Relaxed structures: Pb2InVO6

In Pb2InVO6, every V atom was replaced by Nb or Sb. Each began in the structure of Pb2InVO6, and the atoms and the lattice relaxed within its symmetry.

Pb2InNbO6 (P4/mmm), unstable to distortion according to a learned potential, relaxed in LDA (GPAW):
{"group": "P4/mmm", "cell": {"a": 4.038, "c": 8.129}, "sites": [["In", "1d", 0.5, 0.5, 0.5], ["Nb", "1c", 0.5, 0.5, 0], ["O", "2e", 0, 0.5, 0.5], ["O", "2f", 0, 0.5, 0], ["O", "2h", 0.5, 0.5, 0.2352], ["Pb", "2g", 0, 0, 0.2768]]}

Pb2InSbO6 (P4/mmm), unstable to distortion according to a learned potential, relaxed in LDA (GPAW):
{"group": "P4/mmm", "cell": {"a": 4.037, "c": 8.121}, "sites": [["In", "1d", 0.5, 0.5, 0.5], ["O", "2e", 0, 0.5, 0.5], ["O", "2f", 0, 0.5, 0], ["O", "2h", 0.5, 0.5, 0.234], ["Pb", "2g", 0, 0, 0.2736], ["Sb", "1c", 0.5, 0.5, 0]]}

Pb2InNbO6 (P4/mmm), held on the lattice of Pb2InVO6, relaxed in LDA (GPAW):
{"group": "P4/mmm", "cell": {"a": 3.976, "c": 7.868}, "sites": [["In", "1d", 0.5, 0.5, 0.5], ["Nb", "1c", 0.5, 0.5, 0], ["O", "2e", 0, 0.5, 0.5], ["O", "2f", 0, 0.5, 0], ["O", "2h", 0.5, 0.5, 0.2378], ["Pb", "2g", 0, 0, 0.275]]}
